Relaxed structures: Pt3Al

A uniaxial stress strained Pt3Al along [110]. Positive strain is tensile. The atoms and the rest of the lattice relaxed, so that the only stress is the imposed one.

Pt3Al (Pm-3m), -1.5% uniaxial strain along [110], relaxed in PBEsol (Quantum ESPRESSO):
{"group": "Cmmm", "cell": {"a": 5.39, "b": 5.486, "c": 3.895}, "sites": [["Al", "2c", 0, 0.5, 0.5], ["Pt", "2d", 0, 0, 0.5], ["Pt", "4e", 0.25, 0.25, 0]]}

Pt3Al (Pm-3m), +1.5% uniaxial strain along [110], relaxed in PBEsol (Quantum ESPRESSO):
{"group": "Cmmm", "cell": {"a": 5.46, "b": 5.555, "c": 3.843}, "sites": [["Al", "2c", 0, 0.5, 0.5], ["Pt", "2d", 0, 0, 0.5], ["Pt", "4e", 0.25, 0.25, 0]]}

Pt3Al (Pm-3m), +3% uniaxial strain along [110], relaxed in PBEsol (Quantum ESPRESSO):
{"group": "Cmmm", "cell": {"a": 5.449, "b": 5.637, "c": 3.814}, "sites": [["Al", "2c", 0, 0.5, 0.5], ["Pt", "2d", 0, 0, 0.5], ["Pt", "4e", 0.25, 0.25, 0]]}

Pt3Al (Pm-3m), +3% uniaxial strain along [110], other dimensions held, relaxed in PBEsol (Quantum ESPRESSO):
{"group": "Cmmm", "cell": {"a": 5.472, "b": 5.637, "c": 3.87}, "sites": [["Al", "2c", 0, 0.5, 0.5], ["Pt", "2d", 0, 0, 0.5], ["Pt", "4e", 0.25, 0.25, 0]]}
